Relaxed structures: RuGe

In RuGe, every Ru atom was replaced by Co, Ni, Rh or Pt. Each began in the structure of RuGe, and the atoms and the lattice relaxed within its symmetry.

NiGe (Pm-3m), unstable to distortion according to a learned potential, relaxed in LDA (Quantum ESPRESSO):
{"group": "Pm-3m", "cell": {"a": 2.899}, "sites": [["Ge", "1a", 0, 0, 0], ["Ni", "1b", 0.5, 0.5, 0.5]]}

RhGe (Pm-3m), unstable to distortion according to a learned potential, relaxed in PBE (VASP):
{"group": "Pm-3m", "cell": {"a": 3.079}, "sites": [["Ge", "1a", 0, 0, 0], ["Rh", "1b", 0.5, 0.5, 0.5]]}

RhGe (Pm-3m), unstable to distortion according to a learned potential, relaxed in LDA (Quantum ESPRESSO):
{"group": "Pm-3m", "cell": {"a": 3.015}, "sites": [["Ge", "1a", 0, 0, 0], ["Rh", "1b", 0.5, 0.5, 0.5]]}

PtGe (Pm-3m), unstable to distortion according to a learned potential, relaxed in PBE (VASP):
{"group": "Pm-3m", "cell": {"a": 3.191}, "sites": [["Ge", "1a", 0, 0, 0], ["Pt", "1b", 0.5, 0.5, 0.5]]}

PtGe (Pm-3m), unstable to distortion according to a learned potential, relaxed in LDA (Quantum ESPRESSO):
{"group": "Pm-3m", "cell": {"a": 3.117}, "sites": [["Ge", "1a", 0, 0, 0], ["Pt", "1b", 0.5, 0.5, 0.5]]}

CoGe (Pm-3m), held on the lattice of RuGe, spin-polarized, relaxed in PBE (VASP):
{"group": "Pm-3m", "cell": {"a": 3.037}, "sites": [["Co", "1b", 0.5, 0.5, 0.5], ["Ge", "1a", 0, 0, 0]]}

CoGe (Pm-3m), held on the lattice of RuGe, spin-polarized, relaxed in LDA (Quantum ESPRESSO):
{"group": "Pm-3m", "cell": {"a": 2.98}, "sites": [["Co", "1b", 0.5, 0.5, 0.5], ["Ge", "1a", 0, 0, 0]]}
